Relaxed structures: Pd6CuAl2

Films of Pd6CuAl2 with (001) faces were cut to different thicknesses. Each has the bulk's composition, and bare surfaces. Indices refer to the conventional cell of the ordered crystal (Fmmm). On the tetragonal axes of the simpler crystal in which Al and Cu aren't told apart, (001) is of the type {110}. The in-plane lattice was held at the bulk's, and all atoms relaxed.

Pd6CuAl2 (Fmmm), relaxed in r2SCAN+D3(BJ):
{"group": "Fmmm", "cell": {"a": 4.048, "b": 10.161, "c": 12.121}, "sites": [["Al", "8i", 0, 0, 0.3402], ["Cu", "4a", 0, 0, 0], ["Pd", "8h", 0, 0.1568, 0.5], ["Pd", "16m", 0, 0.1511, 0.1691]]}

The (001) surface of Pd6CuAl2 (Fmmm), 6.1 Å film, relaxed in r2SCAN:
9
Lattice="4.0731 0 0 -2.0365 5.1129 0 0 0 17.0938" pbc="T T F"
Pd 2.037 1.514 6.521
Pd 0 3.599 6.521
Al 0 0 6.61
Cu 2.037 0 8.547
Pd 0 1.63 8.547
Pd 2.037 3.483 8.547
Al 0 0 10.484
Pd 2.037 1.514 10.572
Pd 0 3.599 10.572

The (001) surface of Pd6CuAl2 (Fmmm), 6.1 Å film, relaxed in PBEsol:
9
Lattice="4.042 0 0 -2.021 5.1016 0 0 0 17.0938" pbc="T T F"
Al 0 0 6.595
Pd 2.021 1.533 6.552
Pd 0 3.568 6.552
Cu 2.021 0 8.547
Pd 0 1.625 8.547
Pd 2.021 3.477 8.547
Al 0 0 10.499
Pd 2.021 1.533 10.542
Pd 0 3.568 10.542

The (001) surface of Pd6CuAl2 (Fmmm), 6.1 Å film, relaxed in r2SCAN+D3(BJ):
9
Lattice="4.0483 0 0 -2.0241 5.0803 0 0 0 17.0938" pbc="T T F"
Pd 2.024 1.51 6.518
Pd 0 3.57 6.518
Al 0 0 6.598
Cu 2.024 0 8.547
Pd 0 1.617 8.547
Pd 2.024 3.464 8.547
Al 0 0 10.496
Pd 2.024 1.51 10.576
Pd 0 3.57 10.576

The (001) surface of Pd6CuAl2 (Fmmm), 12.1 Å film, relaxed in r2SCAN:
18
Lattice="4.0731 0 0 -2.0365 5.1129 0 0 0 23.148" pbc="T T F"
Pd 2.037 1.521 6.513
Pd 0 3.591 6.513
Al 0 0 6.582
Cu 2.037 0 8.535
Pd 0 1.607 8.527
Pd 2.037 3.506 8.527
Al 0 0 10.477
Pd 2.037 1.54 10.59
Pd 0 3.573 10.59
Pd 0 1.54 12.558
Pd 2.037 3.573 12.558
Al 2.037 0 12.671
Cu 0 0 14.613
Pd 2.037 1.607 14.621
Pd 0 3.506 14.621
Al 2.037 0 16.566
Pd 0 1.521 16.635
Pd 2.037 3.591 16.635

The (001) surface of Pd6CuAl2 (Fmmm), 12.1 Å film, relaxed in PBEsol:
18
Lattice="4.042 0 0 -2.021 5.1016 0 0 0 23.148" pbc="T T F"
Al 0 0 6.597
Pd 2.021 1.536 6.559
Pd 0 3.566 6.559
Pd 0 1.61 8.547
Pd 2.021 3.491 8.547
Cu 2.021 0 8.559
Al 0 0 10.482
Pd 2.021 1.55 10.594
Pd 0 3.552 10.594
Pd 0 1.55 12.554
Pd 2.021 3.552 12.554
Al 2.021 0 12.666
Cu 0 0 14.589
Pd 2.021 1.61 14.601
Pd 0 3.491 14.601
Al 2.021 0 16.551
Pd 0 1.536 16.589
Pd 2.021 3.566 16.589

The (001) surface of Pd6CuAl2 (Fmmm), 12.1 Å film, relaxed in r2SCAN+D3(BJ):
18
Lattice="4.0483 0 0 -2.0241 5.0803 0 0 0 23.148" pbc="T T F"
Pd 2.024 1.518 6.522
Pd 0 3.562 6.522
Al 0 0 6.587
Cu 2.024 0 8.543
Pd 0 1.597 8.54
Pd 2.024 3.484 8.54
Al 0 0 10.484
Pd 2.024 1.533 10.593
Pd 0 3.547 10.593
Pd 0 1.533 12.555
Pd 2.024 3.547 12.555
Al 2.024 0 12.664
Cu 0 0 14.605
Pd 2.024 1.597 14.608
Pd 0 3.484 14.608
Al 2.024 0 16.561
Pd 0 1.518 16.626
Pd 2.024 3.562 16.626

The (001) surface of Pd6CuAl2 (Fmmm), 18.2 Å film, relaxed in r2SCAN:
27
Lattice="4.0731 0 0 -2.0365 5.1129 0 0 0 29.2022" pbc="T T F"
Pd 2.037 1.522 6.482
Pd 0 3.591 6.482
Al 0 0 6.559
Cu 2.037 0 8.505
Pd 0 1.608 8.504
Pd 2.037 3.504 8.504
Al 0 0 10.453
Pd 2.037 1.535 10.568
Pd 0 3.578 10.568
Pd 0 1.547 12.539
Pd 2.037 3.566 12.539
Al 2.037 0 12.651
Cu 0 0 14.601
Pd 2.037 1.595 14.601
Pd 0 3.518 14.601
Al 2.037 0 16.552
Pd 0 1.547 16.663
Pd 2.037 3.566 16.663
Pd 2.037 1.535 18.634
Pd 0 3.578 18.634
Al 0 0 18.75
Cu 2.037 0 20.697
Pd 0 1.608 20.698
Pd 2.037 3.504 20.698
Al 0 0 22.644
Pd 2.037 1.522 22.72
Pd 0 3.591 22.72

The (001) surface of Pd6CuAl2 (Fmmm), 18.2 Å film, relaxed in PBEsol:
27
Lattice="4.042 0 0 -2.021 5.1016 0 0 0 29.2022" pbc="T T F"
Al 0 0 6.595
Pd 2.021 1.536 6.553
Pd 0 3.566 6.553
Pd 0 1.613 8.545
Pd 2.021 3.489 8.545
Cu 2.021 0 8.553
Al 0 0 10.478
Pd 2.021 1.545 10.594
Pd 0 3.557 10.594
Pd 0 1.555 12.556
Pd 2.021 3.547 12.556
Al 2.021 0 12.668
Cu 0 0 14.601
Pd 2.021 1.604 14.601
Pd 0 3.498 14.601
Al 2.021 0 16.534
Pd 0 1.555 16.646
Pd 2.021 3.547 16.646
Pd 2.021 1.545 18.609
Pd 0 3.557 18.609
Al 0 0 18.724
Cu 2.021 0 20.65
Pd 0 1.613 20.657
Pd 2.021 3.489 20.657
Al 0 0 22.607
Pd 2.021 1.536 22.649
Pd 0 3.566 22.649

The (001) surface of Pd6CuAl2 (Fmmm), 18.2 Å film, relaxed in r2SCAN+D3(BJ):
27
Lattice="4.0483 0 0 -2.0241 5.0803 0 0 0 29.2022" pbc="T T F"
Pd 2.024 1.518 6.509
Pd 0 3.562 6.509
Al 0 0 6.582
Cu 2.024 0 8.531
Pd 0 1.598 8.534
Pd 2.024 3.482 8.534
Al 0 0 10.477
Pd 2.024 1.528 10.588
Pd 0 3.552 10.588
Pd 0 1.54 12.551
Pd 2.024 3.54 12.551
Al 2.024 0 12.659
Cu 0 0 14.601
Pd 2.024 1.587 14.601
Pd 0 3.493 14.601
Al 2.024 0 16.543
Pd 0 1.54 16.651
Pd 2.024 3.54 16.651
Pd 2.024 1.528 18.614
Pd 0 3.552 18.614
Al 0 0 18.726
Cu 2.024 0 20.671
Pd 0 1.598 20.668
Pd 2.024 3.482 20.668
Al 0 0 22.62
Pd 2.024 1.518 22.693
Pd 0 3.562 22.693
